Crystal record: YMn3Hf3Ge6 (P6mm)

This crystal was derived from YMn3Nb3Ge6 (P6mm; itself made from TbMn6Sn6 by substitution) by replacing Nb by Hf.

The geometry is from PBEsol (420 eV cutoff) under symmetry constraints. Values from the machine-learned potential PET-OMat-S and r2SCAN follow a separate relaxation.

Computing times, on virtual CPUs of a shared Intel Xeon (Granite Rapids) server
Method | k-points | One run
PBEsol | 7×7×4 | 2.9 min on 4 CPUs
r2SCAN | 7×7×4 | 2.7 min on 4 CPUs
PET-OMat-S | n/a | under 1 s on 1 CPU
One run is the wall time to compute the 13-atom cell from scratch, at fixed geometry with those k-points, plus any analysis of its bands, orbitals and charges, which differs between methods.

The formation energy's elemental references include antiferromagnetic fcc Mn. The density of states is a broadened average over interpolated bands, and can be 20% or more from the value at the Fermi level itself. Bulk YMn3Hf3Ge6 was computed with parallel spins. At its relaxed geometry under PBEsol, the lower of two antiparallel starts ends within 15 meV per magnetic atom, so the true order is left open.

data_YMn3Hf3Ge6
_symmetry_space_group_name_H-M 'P6mm'
_symmetry_Int_Tables_number 183
_cell_length_a 5.522
_cell_length_b 5.522
_cell_length_c 8.382
_cell_angle_alpha 90
_cell_angle_beta 90
_cell_angle_gamma 120
loop_
_atom_site_label
_atom_site_fract_x
_atom_site_fract_y
_atom_site_fract_z
Mn1 0 0.5 0.7515
Ge1 0.3333 0.6667 0.9777
Ge2 0.3333 0.6667 0.5309
Ge3 0 0 0.6464
Ge4 0 0 0.3398
Y1 0 0 0.9827
Hf1 0 0.5 0.2531

Property | Method and value
Formation energy (eV/atom) | PBEsol gives −0.313, PET-OMat-S gives −0.297
Spin moment per atom (μB) | PBEsol gives 0.42, r2SCAN gives 0.87
Volume per atom (Å³) | PBEsol gives 17.02, PET-OMat-S gives 17.84
Bulk modulus (GPa) | PET-OMat-S gives 101
Density of states within 0.4 eV of E_F (states/eV per atom) | PBEsol gives 0.64, r2SCAN gives 0.50

It has no band gap in PBEsol, and the states at the Fermi level are mainly Hf d and Mn d.

At 0 K, PET-OMat-S finds no imaginary vibration in a supercell of 52 atoms.